Relaxed structures: Ta4SnC2As

In Ta4SnC2As, every Sn atom was replaced by Al, Ga or Sb. Each began in the structure of Ta4SnC2As, and the atoms and the lattice relaxed within its symmetry.

Ta4SnC2As (P-6m2), relaxed in LDA (VASP):
{"group": "P-6m2", "cell": {"a": 3.244, "c": 12.727}, "sites": [["As", "1b", 0, 0, 0.5], ["C", "2h", "1/3", "2/3", 0.2645], ["Sn", "1e", "2/3", "1/3", 0], ["Ta", "2g", 0, 0, 0.178], ["Ta", "2i", "2/3", "1/3", 0.3552]]}

Ta4SnC2As (P-6m2), relaxed in SOGGA (VASP):
{"group": "P-6m2", "cell": {"a": 3.239, "c": 12.832}, "sites": [["As", "1b", 0, 0, 0.5], ["C", "2h", "1/3", "2/3", 0.2647], ["Sn", "1e", "2/3", "1/3", 0], ["Ta", "2g", 0, 0, 0.1779], ["Ta", "2i", "2/3", "1/3", 0.3554]]}

Ta4SnC2As (P-6m2), relaxed in SCAN (VASP):
{"group": "P-6m2", "cell": {"a": 3.283, "c": 12.623}, "sites": [["As", "1b", 0, 0, 0.5], ["C", "2h", "1/3", "2/3", 0.2641], ["Sn", "1e", "2/3", "1/3", 0], ["Ta", "2g", 0, 0, 0.1787], ["Ta", "2i", "2/3", "1/3", 0.3545]]}

Ta4SnC2As (P-6m2), relaxed in rev-vdW-DF2 (CP2K):
{"group": "P-6m2", "cell": {"a": 3.294, "c": 12.837}, "sites": [["As", "1b", 0, 0, 0.5], ["C", "2h", "1/3", "2/3", 0.2656], ["Sn", "1e", "2/3", "1/3", 0], ["Ta", "2g", 0, 0, 0.1808], ["Ta", "2i", "2/3", "1/3", 0.355]]}

Ta4AlC2As (P-6m2), relaxed in PBEsol (our DFT code):
{"group": "P-6m2", "cell": {"a": 3.18, "c": 12.848}, "sites": [["Al", "1e", "2/3", "1/3", 0], ["As", "1b", 0, 0, 0.5], ["C", "2h", "1/3", "2/3", 0.2599], ["Ta", "2g", 0, 0, 0.1691], ["Ta", "2i", "2/3", "1/3", 0.3531]]}

Ta4AlC2As (P-6m2), relaxed in LDA (VASP):
{"group": "P-6m2", "cell": {"a": 3.172, "c": 12.763}, "sites": [["Al", "1e", "2/3", "1/3", 0], ["As", "1b", 0, 0, 0.5], ["C", "2h", "1/3", "2/3", 0.2594], ["Ta", "2g", 0, 0, 0.1686], ["Ta", "2i", "2/3", "1/3", 0.3527]]}

Ta4AlC2As (P-6m2), relaxed in SOGGA (VASP):
{"group": "P-6m2", "cell": {"a": 3.168, "c": 12.883}, "sites": [["Al", "1e", "2/3", "1/3", 0], ["As", "1b", 0, 0, 0.5], ["C", "2h", "1/3", "2/3", 0.2598], ["Ta", "2g", 0, 0, 0.1691], ["Ta", "2i", "2/3", "1/3", 0.353]]}

Ta4AlC2As (P-6m2), relaxed in SCAN (VASP):
{"group": "P-6m2", "cell": {"a": 3.184, "c": 12.794}, "sites": [["Al", "1e", "2/3", "1/3", 0], ["As", "1b", 0, 0, 0.5], ["C", "2h", "1/3", "2/3", 0.2597], ["Ta", "2g", 0, 0, 0.1686], ["Ta", "2i", "2/3", "1/3", 0.3531]]}

Ta4AlC2As (P-6m2), relaxed in HSE06 (our DFT code):
{"group": "P-6m2", "cell": {"a": 3.206, "c": 12.76}, "sites": [["Al", "1e", "2/3", "1/3", 0], ["As", "1b", 0, 0, 0.5], ["C", "2h", "1/3", "2/3", 0.2604], ["Ta", "2g", 0, 0, 0.1697], ["Ta", "2i", "2/3", "1/3", 0.353]]}

Ta4GaC2As (P-6m2), relaxed in PBEsol (our DFT code):
{"group": "P-6m2", "cell": {"a": 3.208, "c": 12.549}, "sites": [["As", "1b", 0, 0, 0.5], ["C", "2h", "1/3", "2/3", 0.2567], ["Ga", "1e", "2/3", "1/3", 0], ["Ta", "2g", 0, 0, 0.1657], ["Ta", "2i", "2/3", "1/3", 0.351]]}

Ta4GaC2As (P-6m2), relaxed in LDA (VASP):
{"group": "P-6m2", "cell": {"a": 3.199, "c": 12.453}, "sites": [["As", "1b", 0, 0, 0.5], ["C", "2h", "1/3", "2/3", 0.2559], ["Ga", "1e", "2/3", "1/3", 0], ["Ta", "2g", 0, 0, 0.1646], ["Ta", "2i", "2/3", "1/3", 0.3505]]}

Ta4GaC2As (P-6m2), relaxed in SOGGA (VASP):
{"group": "P-6m2", "cell": {"a": 3.196, "c": 12.576}, "sites": [["As", "1b", 0, 0, 0.5], ["C", "2h", "1/3", "2/3", 0.2567], ["Ga", "1e", "2/3", "1/3", 0], ["Ta", "2g", 0, 0, 0.1656], ["Ta", "2i", "2/3", "1/3", 0.351]]}

Ta4GaC2As (P-6m2), relaxed in SCAN (VASP):
{"group": "P-6m2", "cell": {"a": 3.22, "c": 12.454}, "sites": [["As", "1b", 0, 0, 0.5], ["C", "2h", "1/3", "2/3", 0.2562], ["Ga", "1e", "2/3", "1/3", 0], ["Ta", "2g", 0, 0, 0.1653], ["Ta", "2i", "2/3", "1/3", 0.3508]]}

Ta4GaC2As (P-6m2), relaxed in HSE06 (our DFT code):
{"group": "P-6m2", "cell": {"a": 3.227, "c": 12.534}, "sites": [["As", "1b", 0, 0, 0.5], ["C", "2h", "1/3", "2/3", 0.2577], ["Ga", "1e", "2/3", "1/3", 0], ["Ta", "2g", 0, 0, 0.1668], ["Ta", "2i", "2/3", "1/3", 0.3511]]}

Ta4SbC2As (P-6m2), relaxed in LDA (VASP):
{"group": "P-6m2", "cell": {"a": 3.299, "c": 12.327}, "sites": [["As", "1b", 0, 0, 0.5], ["C", "2h", "1/3", "2/3", 0.2606], ["Sb", "1e", "2/3", "1/3", 0], ["Ta", "2g", 0, 0, 0.1741], ["Ta", "2i", "2/3", "1/3", 0.3522]]}

Ta4SbC2As (P-6m2), relaxed in SOGGA (VASP):
{"group": "P-6m2", "cell": {"a": 3.298, "c": 12.404}, "sites": [["As", "1b", 0, 0, 0.5], ["C", "2h", "1/3", "2/3", 0.2607], ["Sb", "1e", "2/3", "1/3", 0], ["Ta", "2g", 0, 0, 0.174], ["Ta", "2i", "2/3", "1/3", 0.3523]]}

Ta4SbC2As (P-6m2), relaxed in SCAN (VASP):
{"group": "P-6m2", "cell": {"a": 3.326, "c": 12.308}, "sites": [["As", "1b", 0, 0, 0.5], ["C", "2h", "1/3", "2/3", 0.2604], ["Sb", "1e", "2/3", "1/3", 0], ["Ta", "2g", 0, 0, 0.1746], ["Ta", "2i", "2/3", "1/3", 0.3515]]}

Ta4SbC2As (P-6m2), relaxed in rev-vdW-DF2 (CP2K):
{"group": "P-6m2", "cell": {"a": 3.344, "c": 12.446}, "sites": [["As", "1b", 0, 0, 0.5], ["C", "2h", "1/3", "2/3", 0.261], ["Sb", "1e", "2/3", "1/3", 0], ["Ta", "2g", 0, 0, 0.176], ["Ta", "2i", "2/3", "1/3", 0.3516]]}

Ta4GaC2As (P-6m2), held on the lattice of Ta4SnC2As, relaxed in r2SCAN (our DFT code):
{"group": "P-6m2", "cell": {"a": 3.3, "c": 12.694}, "sites": [["As", "1b", 0, 0, 0.5], ["C", "2h", "1/3", "2/3", 0.2588], ["Ga", "1e", "2/3", "1/3", 0], ["Ta", "2g", 0, 0, 0.1697], ["Ta", "2i", "2/3", "1/3", 0.3513]]}

Ta4GaC2As (P-6m2), held on the lattice of Ta4SnC2As, relaxed in PBEsol (our DFT code):
{"group": "P-6m2", "cell": {"a": 3.254, "c": 12.798}, "sites": [["As", "1b", 0, 0, 0.5], ["C", "2h", "1/3", "2/3", 0.2586], ["Ga", "1e", "2/3", "1/3", 0], ["Ta", "2g", 0, 0, 0.1693], ["Ta", "2i", "2/3", "1/3", 0.3514]]}

Ta4GaC2As (P-6m2), held on the lattice of Ta4SnC2As, relaxed in LDA (VASP):
{"group": "P-6m2", "cell": {"a": 3.244, "c": 12.729}, "sites": [["As", "1b", 0, 0, 0.5], ["C", "2h", "1/3", "2/3", 0.2579], ["Ga", "1e", "2/3", "1/3", 0], ["Ta", "2g", 0, 0, 0.1683], ["Ta", "2i", "2/3", "1/3", 0.3509]]}

Ta4GaC2As (P-6m2), held on the lattice of Ta4SnC2As, relaxed in SOGGA (VASP):
{"group": "P-6m2", "cell": {"a": 3.239, "c": 12.832}, "sites": [["As", "1b", 0, 0, 0.5], ["C", "2h", "1/3", "2/3", 0.2586], ["Ga", "1e", "2/3", "1/3", 0], ["Ta", "2g", 0, 0, 0.1691], ["Ta", "2i", "2/3", "1/3", 0.3514]]}

Ta4GaC2As (P-6m2), held on the lattice of Ta4SnC2As, relaxed in SCAN (VASP):
{"group": "P-6m2", "cell": {"a": 3.283, "c": 12.622}, "sites": [["As", "1b", 0, 0, 0.5], ["C", "2h", "1/3", "2/3", 0.2586], ["Ga", "1e", "2/3", "1/3", 0], ["Ta", "2g", 0, 0, 0.1695], ["Ta", "2i", "2/3", "1/3", 0.3514]]}

Ta4GaC2As (P-6m2), held on the lattice of Ta4SnC2As, relaxed in HSE06 (our DFT code):
{"group": "P-6m2", "cell": {"a": 3.292, "c": 12.658}, "sites": [["As", "1b", 0, 0, 0.5], ["C", "2h", "1/3", "2/3", 0.2591], ["Ga", "1e", "2/3", "1/3", 0], ["Ta", "2g", 0, 0, 0.1697], ["Ta", "2i", "2/3", "1/3", 0.3513]]}
